PtNiCu3Al5 (P4mm)

This crystal was modelled from CoNiCu3Al5 (P4mm; itself made from AlCu by substitution) by replacing Co by Pt.

We optimised the atoms and lattice with plane-wave PBEsol in our DFT code, keeping the symmetry. For comparison we relaxed it with the hybrid HSE06 (our DFT code) and the machine-learned potential MACE-MPA-0.

Computing times, on virtual CPUs of a shared AMD EPYC server
Method | k-points | One run
PBEsol (our DFT code) | 11×11×2 | 35 s on 1 CPU
r2SCAN-L (VASP) | 11×11×2 | not given
MS-B86bl (VASP) | 11×11×2 | not given
r2SCAN (our DFT code) | 11×11×2 | 44 s on 1 CPU
HSE06 (our DFT code) | 10×10×2 | 94 s on 4 CPUs
MACE-MPA-0 | n/a | under 1 s on 1 CPU
One run is the wall time to compute the 10-atom cell from scratch, at fixed geometry with those k-points, plus any analysis of its bands, orbitals and charges, which differs between methods.

The properties listed below are for a state with no moment on Ni. HSE06 tends to make a metal's bands too wide and its moments too large, so a GGA is often nearer to measurement. The density of states is a broadened average over interpolated bands, and can be 20% or more from the value at the Fermi level itself.

The crystal is tetragonal (P4mm). Its primitive cell in POSCAR format:
PtNiCu3Al5
1.0
2.9584 0 0
0 2.9584 0
0 0 14.7619
Al Pt Ni Cu
5 1 1 3
Direct
0 0 0.9933
0 0 0.193
0 0 0.4096
0 0 0.6099
0 0 0.794
0.5 0.5 0.3005
0.5 0.5 0.7026
0.5 0.5 0.0913
0.5 0.5 0.5108
0.5 0.5 0.895

Property | Method and value
Formation energy (eV/atom) | PBEsol gives −0.451, HSE06 gives −0.499, MACE-MPA-0 gives −0.431
Volume per atom (Å³) | PBEsol gives 12.92, HSE06 gives 13.15, MACE-MPA-0 gives 13.16
Bulk modulus (GPa) | MACE-MPA-0 gives 144
Density of states at E_F (states/eV per atom) | PBEsol gives 0.23, HSE06 gives 0.19
Shear modulus (GPa) | MACE-MPA-0 gives 27

It has no band gap in PBEsol. It has none in HSE06 either. r2SCAN in our DFT code disagrees on the shear modulus, giving 59 GPa. The force field EAM has no result, as it relaxes the crystal to another structure.

At 0 K, r2SCAN in our DFT code finds no imaginary vibration at the zone centre, though MACE-MPA-0 finds it unstable, with imaginary vibration in a supercell of 40 atoms (down to 25i cm⁻¹).